Orthorhombic Hf4C3N from first principles

The starting structure is that of HfC (Fm-3m), with 1/4 of the C replaced by N in one ordered arrangement.

VASP relaxed the cell in PBEsol, with PBE PAW potentials (C, N, Hf_pv), a 520 eV cutoff, Gaussian smearing of 0.1 eV. A copy was also relaxed with the machine-learned potential PET-OMAD-S.

Computing times, on virtual CPUs of a shared server
Method | k-points | One run
PBEsol (VASP) | 7×7×11 | 2.9 min on 1 CPU
TPSS (VASP) | 7×7×11 | 7.1 min on 2 CPUs
PET-OMAD-S | n/a | under 1 s on 1 CPU
One run is the wall time to compute the 8-atom cell from scratch, at fixed geometry with those k-points, plus any analysis of its bands, orbitals and charges, which differs between methods.

The density of states is a broadened average over interpolated bands, and can be 20% or more from the value at the Fermi level itself. The formation energy's elemental references include diamond-cubic C. The k-mesh alone can make changes of about 3% in the density of states, so its trend here is hardly resolved.

Formation energy (eV/atom): PBEsol gives −1.321, PET-OMAD-S gives −1.308
Volume per atom (Å³): PBEsol gives 12.00, PET-OMAD-S gives 12.03
Bulk modulus (GPa): PET-OMAD-S gives 240
Density of states at E_F (states/eV per atom): PBEsol gives 0.17

It has no band gap in PBEsol, and the states at the Fermi level are mainly Hf d and C p.

At 0 K, PET-OMAD-S finds no imaginary vibration in a supercell of 16 atoms.

The crystal is orthorhombic (Cmmm). Its primitive cell in fractional coordinates:
a, b, c = 5.607, 5.607, 3.238 Å; α, β, γ = 90°, 90°, 109.45°
C 0.5 0 0.5
C 0 0.5 0.5
C 0 0 0
N 0.5 0.5 0
Hf 0.7504 0.2496 0
Hf 0.7517 0.7517 0.5
Hf 0.2483 0.2483 0.5
Hf 0.2496 0.7504 0